Computed properties of La2P (Pnnm)

This crystal was built from Sr2P (Pnnm) by replacing Sr by La.

Our DFT code relaxed the cell in PBEsol, with our DFT code's soft PAW datasets, plane waves to 420 eV, Gaussian smearing of 0.1 eV. A copy was also relaxed with the hybrid HSE06 (our DFT code).

Computing times, on virtual CPUs of a shared AMD EPYC server
Method | k-points | One run
PBEsol (our DFT code) | 6×6×9 | 54 s on 1 CPU
r2SCAN (our DFT code) | 6×6×9 | 52 s on 1 CPU
HSE06 (our DFT code) | 6×6×9 | 46 s on 6 CPUs
HSE12s (our DFT code) | 6×6×9 | 46 s on 6 CPUs
One run is the wall time to compute the 6-atom cell from scratch, at fixed geometry with those k-points, plus any analysis of its bands, orbitals and charges, which differs between methods.

The formation energy's elemental references include orthorhombic P. The plasma energy is the unscreened one, from the bands' slopes on the Fermi surface, which was sampled on a fine grid of its own, and not on the k-mesh. It is not the plasmon's energy, which is shifted by transitions between bands. Among metals that have been measured, Drude fits to optical data mostly come within 10% of such values for simple and noble metals. They are up to about 40% lower for transition metals and their compounds, and lower still for strongly correlated ones. The mean over directions is a root mean square. The resistivity is only the part that phonons cause in a perfect, ordered crystal, by the Boltzmann equation with harmonic phonons and no thermal expansion. In tests, half of 74 compounds measured 1.1 to 2 times r2SCAN's value, or 1.2 to 2.1 times PBEsol's, in part from their defects. A quarter measured more, carbides often several times as much, and a few about a third less than was computed. With a mean free path under about 3 nm a real metal's resistivity begins to saturate. That is left out, and may be why PBEsol puts titanium's and vanadium's about 25% high. The mean over directions is the inverse of the mean conductivity, and is near a polycrystal's value. HSE06 tends to make a metal's bands too wide and its moments too large, so a GGA is often nearer to measurement.

Orthorhombic, Pnnm (No. 58), with a = 6.666 Å, b = 6.948 Å, c = 4.073 Å
P 2a (0, 0, 0)
La 4g (0.234, 0.349, 0)

Formation energy (eV/atom): PBEsol gives −0.939, HSE06 gives −1.111
Volume per atom (Å³): PBEsol gives 31.44, HSE06 gives 33.36
Resistivity from phonons at 300 K (mean over directions), in μΩ cm: PBEsol gives 102
Drude plasma energy (mean over directions), in eV: PBEsol gives 2.69

It has no band gap in PBEsol, and the states at the Fermi level are mainly La d. It has none in HSE06 or HSE12s either. GAM in the program VASP disagrees on the formation energy, giving −0.572 eV/atom.

At 0 K, PBEsol finds no imaginary vibration in a supercell of 72 atoms.